Relaxed structures: NbW2CN2

In NbW2CN2, every W atom was replaced by Mo or Ta. Each began in the structure of NbW2CN2, and the atoms and the lattice relaxed within its symmetry.

NbW2CN2 (P-6m2), relaxed in PBE (Quantum ESPRESSO):
{"group": "P-6m2", "cell": {"a": 2.921, "c": 8.583}, "sites": [["C", "1e", "2/3", "1/3", 0], ["N", "2i", "2/3", "1/3", 0.3274], ["Nb", "1b", 0, 0, 0.5], ["W", "2g", 0, 0, 0.164]]}

NbW2CN2 (P-6m2), relaxed in r2SCAN (our DFT code):
{"group": "P-6m2", "cell": {"a": 2.91, "c": 8.551}, "sites": [["C", "1e", "2/3", "1/3", 0], ["N", "2i", "2/3", "1/3", 0.3268], ["Nb", "1b", 0, 0, 0.5], ["W", "2g", 0, 0, 0.1639]]}

NbMo2CN2 (P-6m2), relaxed in PBE (Quantum ESPRESSO):
{"group": "P-6m2", "cell": {"a": 2.921, "c": 8.519}, "sites": [["C", "1e", "2/3", "1/3", 0], ["Mo", "2g", 0, 0, 0.1643], ["N", "2i", "2/3", "1/3", 0.329], ["Nb", "1b", 0, 0, 0.5]]}

NbMo2CN2 (P-6m2), relaxed in r2SCAN (our DFT code):
{"group": "P-6m2", "cell": {"a": 2.912, "c": 8.495}, "sites": [["C", "1e", "2/3", "1/3", 0], ["Mo", "2g", 0, 0, 0.1643], ["N", "2i", "2/3", "1/3", 0.3287], ["Nb", "1b", 0, 0, 0.5]]}

NbTa2CN2 (P-6m2), relaxed in PBE (Quantum ESPRESSO):
{"group": "P-6m2", "cell": {"a": 2.988, "c": 8.634}, "sites": [["C", "1e", "2/3", "1/3", 0], ["N", "2i", "2/3", "1/3", 0.3356], ["Nb", "1b", 0, 0, 0.5], ["Ta", "2g", 0, 0, 0.1649]]}

NbTa2CN2 (P-6m2), held on the lattice of NbW2CN2, relaxed in PBE (Quantum ESPRESSO):
{"group": "P-6m2", "cell": {"a": 2.921, "c": 8.583}, "sites": [["C", "1e", "2/3", "1/3", 0], ["N", "2i", "2/3", "1/3", 0.3354], ["Nb", "1b", 0, 0, 0.5], ["Ta", "2g", 0, 0, 0.1651]]}

NbTa2CN2 (P-6m2), held on the lattice of NbW2CN2, relaxed in r2SCAN (our DFT code):
{"group": "P-6m2", "cell": {"a": 2.91, "c": 8.551}, "sites": [["C", "1e", "2/3", "1/3", 0], ["N", "2i", "2/3", "1/3", 0.335], ["Nb", "1b", 0, 0, 0.5], ["Ta", "2g", 0, 0, 0.1649]]}
